Relaxed structures: KTaO3

In KTaO3, one O atom in 21 was replaced by N or F. All runs used one cell of 35 atoms, in which the atoms and the lattice relaxed.

F substituting for O in KTaO3 (Pm-3m), 1 in 21, relaxed in r2SCAN:
35
Lattice="-3.9805 4.0429 -3.9802 3.9807 0.0008 -7.9598 0 -8.0847 -3.9791" pbc="T T T"
K 1.958 -6.039 -13.927
O -0.02 -4.021 -13.93
O 1.958 -4.026 -11.958
Ta -0.025 -3.838 -11.957
Ta -0.022 0.12 -11.961
O -0.027 2.062 -11.952
O -0.02 -1.969 -11.949
K 1.949 -6.031 -9.999
O -0.02 -4.041 -9.983
K -2.029 -2.01 -9.964
K 1.992 -1.992 -9.973
O -0.018 0.038 -9.953
O 1.987 -8.073 -7.98
O -0.01 -6.064 -7.984
Ta -0.015 -4.123 -7.976
O -2.01 -4.034 -7.978
O 1.972 -4.023 -7.978
O -0.017 -2.034 -7.988
Ta -0.013 -0.164 -7.979
O -1.996 0.023 -7.979
O 1.956 0.027 -7.976
F -0.019 2.041 -7.979
O -0.019 -4.035 -5.993
K -2.009 -2.002 -5.988
K 1.994 -2.014 -5.958
O -0.017 0.019 -6.007
K -1.995 2.037 -6.01
Ta -0.012 -8.028 -3.998
O -0.016 -6.039 -3.989
Ta -0.019 -4.023 -3.998
O -0.021 -2.007 -4.007
O -2.008 0.031 -3.999
Ta -0.026 -0.018 -3.998
O -0.018 -4.011 -2.003
O -0.019 0.019 -2.009

F substituting for O in KTaO3 (Pm-3m), 1 in 21, relaxed in PBEsol:
35
Lattice="-3.9757 4.0346 -3.9758 3.9758 0.001 -7.9506 -0.0001 -8.0678 -3.9743" pbc="T T T"
K 1.959 -6.027 -13.915
O -0.02 -4.012 -13.914
O 1.956 -4.018 -11.944
Ta -0.024 -3.834 -11.943
O -0.02 -1.961 -11.933
Ta -0.021 0.117 -11.946
O -0.028 2.061 -11.938
K 1.951 -6.018 -9.984
O -0.02 -4.034 -9.972
K -2.028 -2.006 -9.952
K 1.991 -1.987 -9.961
O -0.018 0.04 -9.942
O -0.009 -6.054 -7.976
Ta -0.016 -4.11 -7.968
O -2.007 -4.026 -7.969
O 1.969 -4.014 -7.969
O -0.017 -2.033 -7.98
Ta -0.014 -0.159 -7.97
O -1.993 0.025 -7.97
O 1.954 0.029 -7.967
F -0.019 2.037 -7.97
O -0.019 -4.027 -5.986
K -2.007 -1.997 -5.981
K 1.988 -2.011 -5.954
O -0.017 0.019 -6
K -1.997 2.033 -5.999
Ta -0.013 -8.013 -3.993
O -0.016 -6.025 -3.984
Ta -0.019 -4.015 -3.994
O -0.022 -2.004 -4.003
O -2.006 0.031 -3.994
Ta -0.024 -0.017 -3.994
O 1.984 0.01 -3.996
O -0.018 -4.002 -2.001
O -0.019 0.019 -2.006
